Crystal record: BaAu2SiSe2Te2 (C2)

This crystal was built from BaAg2SiSe2Te2 (C2) by replacing Ag by Au.

The geometry is from HSE06 (our DFT code, 420 eV cutoff) under symmetry constraints. Values from r2SCAN (our DFT code) and the machine-learned potential PET-OMat-S follow a separate relaxation.

Computing times, on virtual CPUs of a shared AMD EPYC server
Method | k-points | One run
HSE06 (our DFT code) | 4×4×4 | 2.2 min on 2 CPUs
r2SCAN (our DFT code) | 5×5×5 | 2.4 min on 1 CPU
r2SCAN+D3(BJ)-ATM (our DFT code) | 5×5×5 | 2.5 min on 2 CPUs
TASK (GPAW) | 5×5×5 | not given
HSE12s (our DFT code) | 3×3×3 | 2 min on 1 CPU
PET-OMat-S | n/a | under 1 s on 1 CPU
One run is the wall time to compute the 8-atom cell from scratch, at fixed geometry with those k-points, plus any analysis of its bands, orbitals and charges, which differs between methods. Semilocal runs correct the energies, forces and stresses of HSE06 (our DFT code) and HSE12s (our DFT code) for a coarse k-mesh, and a single run's time leaves them out.

Spin-orbit coupling is left out of the properties listed below, though the crystal holds Te.

The crystal is monoclinic (C2). Its primitive cell in JSON:
{"lattice_angstrom": [[5.3996, -4.2801, 0.4731], [5.3996, 4.2801, 0.4731], [-4.6966, 0.0, 4.9955]], "species": ["Si", "Se", "Se", "Au", "Au", "Te", "Te", "Ba"], "fractional": [[0.8478, 0.1522, 0.5], [0.1553, 0.1571, 0.4555], [0.8429, 0.8447, 0.5445], [0.0041, 0.9959, 0.0], [0.6536, 0.3464, 0.0], [0.8502, 0.5077, 0.8694], [0.4923, 0.1498, 0.1306], [0.3254, 0.6746, 0.5]]}

Property | HSE06 | r2SCAN | PET-OMat-S
Band gap (eV) | 1.59 | 1.05 | n/a
Formation energy (eV/atom) | −0.737 | −0.734 | −0.637
Volume per atom (Å³) | 31.24 | 30.90 | 31.58
Harmonic-mean electron mass (m_e) | n/a | 0.484 | n/a

LDA in the program VASP disagrees on the band gap, giving 0.33 eV. PBEsol in our DFT code disagrees on the band gap, giving 0.45 eV.

At 0 K, HSE06 finds no imaginary vibration at the zone centre, though PBEsol in our DFT code finds a vibration that is very soft or unstable.